Orthorhombic MoPd3 from first principles

This crystal was modelled from MoNi3 (Pmmn) by replacing Ni by Pd.

How was it computed?
Structure relaxed by PBEsol in a DFT program. Relaxed separately: the hybrid HSE06, the machine-learned potential SevenNet-0 and r2SCAN.

Computing times, on virtual CPUs of a shared Intel Xeon server
Method | k-points | One run
PBEsol | 9×7×8 | 77 s on 1 CPU
r2SCAN | 9×7×8 | 94 s on 1 CPU
HISS | 7×6×7 | 2.4 min on 6 CPUs
HSE06 | 7×6×7 | 3.3 min on 6 CPUs
SevenNet-0 | n/a | under 1 s on 1 CPU
PBEsol+DMFT (w2dynamics) | 8×8×6 | not given
One run is the wall time to compute the 8-atom cell from scratch, at fixed geometry with those k-points, plus any analysis of its bands, orbitals and charges, which differs between methods. DMFT's k-points and times are for primitive cells, which can have fewer atoms, and one run covers its bands and all the iterations of its loop.

HSE06 tends to make a metal's bands too wide and its moments too large, so a GGA is often nearer to measurement. The density of states is a broadened average over interpolated bands, and can be 20% or more from the value at the Fermi level itself.

Where are the atoms?
The crystal is orthorhombic (Pmmn). Its primitive cell in POSCAR format:
MoPd3
1.0
4.5109 0 0
0 5.3822 0
0 0 4.7881
Pd Mo
6 2
Direct
0.5 0 0.1531
0 0.5 0.8469
0.5 0.2501 0.6625
0 0.2499 0.3375
0.5 0.7499 0.6625
0 0.7501 0.3375
0.5 0.5 0.1594
0 0 0.8406

What is known of its stability?
At 0 K, PBEsol finds no imaginary vibration at the zone centre.

What does the calculation predict?
Property | Method and value
Formation energy (eV/atom) | PBEsol gives −0.102, HSE06 gives −0.078, SevenNet-0 gives −0.149, r2SCAN gives −0.052
Volume per atom (Å³) | PBEsol gives 14.53, HSE06 gives 14.66, SevenNet-0 gives 15.30, r2SCAN gives 14.82
Bulk modulus (GPa) | PBEsol gives 242, HSE06 gives 232, SevenNet-0 gives 189, r2SCAN gives 229
Density of states at E_F (states/eV per atom) | PBEsol gives 0.74, HSE06 gives 0.52, r2SCAN gives 0.68
Shear modulus (GPa) | PBEsol gives 90, HSE06 gives 81, SevenNet-0 gives 38, r2SCAN gives 82
Debye temperature from elasticity (K) | PBEsol gives 377, HSE06 gives 359, SevenNet-0 gives 251, r2SCAN gives 361

It has no band gap in PBEsol, and the states at the Fermi level are mainly Mo d and Pd d. It has none in HISS or HSE06 either. Dynamical mean-field theory (PBEsol+DMFT in w2dynamics; U = 3.2 eV and J = 0.53 eV on Mo d; U = 5.1 eV and J = 0.7 eV on Pd d) describes the paramagnet at 600 K. Such results depend on U and J. The paramagnet is a Fermi liquid. It has a mass enhancement of 1.2 and no large unscreened d moment.